Computed properties of AgGaSn (Fmmm)

AgGaSn was modelled from CuGaSn (Fmmm) by replacing Cu by Ag.

How was it computed?
We optimised the atoms and lattice with plane-wave r2SCAN in our DFT code, keeping the symmetry. For comparison we relaxed it with the hybrid HSE06 (our DFT code).

Computing times, on virtual CPUs of a shared AMD EPYC server
Method | k-points | One run
r2SCAN (our DFT code) | 10×10×10 | 88 s on 1 CPU
r2SCAN (our DFT code, second run) | 10×10×10 | 56 s on 1 CPU
HSE06 (our DFT code) | 8×8×8 | 51 s on 8 CPUs
One run is the wall time to compute the 6-atom cell from scratch, at fixed geometry with those k-points, plus any analysis of its bands, orbitals and charges, which differs between methods.

A machine-learned potential finds that this structure, once disturbed, distorts and gains at least 12 meV per atom. The plasma energy is the unscreened one, from the bands' slopes on the Fermi surface, which was sampled on a fine grid of its own, and not on the k-mesh. It is not the plasmon's energy, which is shifted by transitions between bands. Among metals that have been measured, Drude fits to optical data mostly come within 10% of such values for simple and noble metals. They are up to about 40% lower for transition metals and their compounds, and lower still for strongly correlated ones. The mean over directions is a root mean square. The product ρλ of resistivity and mean free path follows from the Fermi surface alone, which was sampled on a fine grid of its own, and not on the k-mesh. It assumes one mean free path λ for all electrons, and gives neither ρ nor λ by itself. The smaller it is, the less resistivity a thin film's or wire's surfaces add. As a guide to real films it is rough: among metals that have been measured, fits to resistivity against thickness match it for some, and are larger for most, at times tenfold. The mean over directions is a harmonic one. HSE06 tends to make a metal's bands too wide and its moments too large, so a GGA is often nearer to measurement.

What does the calculation predict?
Method | Formation energy (eV/atom) | Volume per atom (Å³) | Drude plasma energy (mean over directions), in eV | Resistivity times mean free path, ρλ (mean over directions), in 10⁻¹⁶ Ω m²
r2SCAN | 0.155 | 21.16 | 7.19 | 10.55
HSE06 | 0.092 | 21.34 | n/a | n/a

It has no band gap in r2SCAN. It has none in HSE06 either. BEEF-vdW in the program VASP disagrees on the volume per atom, giving 22.98 Å³.

What is known of its stability?
At 0 K, PBEsol in our DFT code finds almost no stiffness against one strain. In r2SCAN it is unstable against its elements.

Where are the atoms?
The crystal is orthorhombic, Fmmm (No. 69), with a = 5.606 Å, b = 9.494 Å, c = 9.541 Å. Its sites are Ag 8f (1/4, 1/4, 1/4); Ga 8i (0, 0, 0.144); Sn 8h (0, 0.345, 0).